PtAgC4N4 (Cmcm)

PtAgC4N4 was modelled from NiCuC4N4 (Cmcm) by replacing Cu by Ag, then replacing Ni by Pt.

We optimised the atoms and lattice with plane-wave r2SCAN+D3(BJ) in our DFT code, keeping the symmetry. For comparison we relaxed it with rVV10 (our DFT code).

Computing times, on virtual CPUs of a shared AMD EPYC server
Method | k-points | One run
r2SCAN+D3(BJ) (our DFT code) | 4×4×5 | 85 s on 1 CPU
rVV10 (our DFT code) | 4×4×5 | 43 s on 1 CPU
r2SCAN+rVV10 (our DFT code) | 4×4×5 | 52 s on 1 CPU
mTASK (VASP) | 4×4×5 | not given
HSE06+D3(BJ) (VASP) | 3×3×3 | not given
One run is the wall time to compute the 20-atom cell from scratch, at fixed geometry with those k-points, plus any analysis of its bands, orbitals and charges, which differs between methods.

An atom moved by 0.8 Å as the cell relaxed, so its bonds may not be those that it was built with. A machine-learned potential finds that this structure, once disturbed, distorts and gains at least 12 meV per atom. The formation energy's elemental references include diamond-cubic C. The density of states is a broadened average over interpolated bands, and can be 20% or more from the value at the Fermi level itself.

Method | Formation energy (eV/atom) | Volume per atom (Å³) | Density of states within 0.4 eV of E_F (states/eV per atom) | Highest phonon at Γ (cm⁻¹)
r2SCAN+D3(BJ) | 0.461 | 17.81 | 0.28 | 2275
rVV10 | 0.402 | 18.35 | 0.32 | 2196

It has no band gap in r2SCAN+D3(BJ), and the states at the Fermi level are mainly Ag d and N p. The hybrid HSE06+D3(BJ) in our DFT code has no result, as its dispersion term jumps near this geometry.

At 0 K, r2SCAN+D3(BJ) finds a vibration that is very soft or unstable. In r2SCAN+D3(BJ) it is unstable against its elements.

data_PtAgC4N4
_symmetry_space_group_name_H-M 'Cmcm'
_symmetry_Int_Tables_number 63
_cell_length_a 10.463
_cell_length_b 10.485
_cell_length_c 6.493
_cell_angle_alpha 90
_cell_angle_beta 90
_cell_angle_gamma 90
loop_
_atom_site_label
_atom_site_fract_x
_atom_site_fract_y
_atom_site_fract_z
C1 0 0.6147 0.25
C2 0 0.2382 0.25
C3 0.1887 0.426 0.25
N1 0 0.725 0.25
N2 0 0.1277 0.25
N3 0.2992 0.4253 0.25
Pt1 0 0.4267 0.25
Ag1 0 0.0746 0.75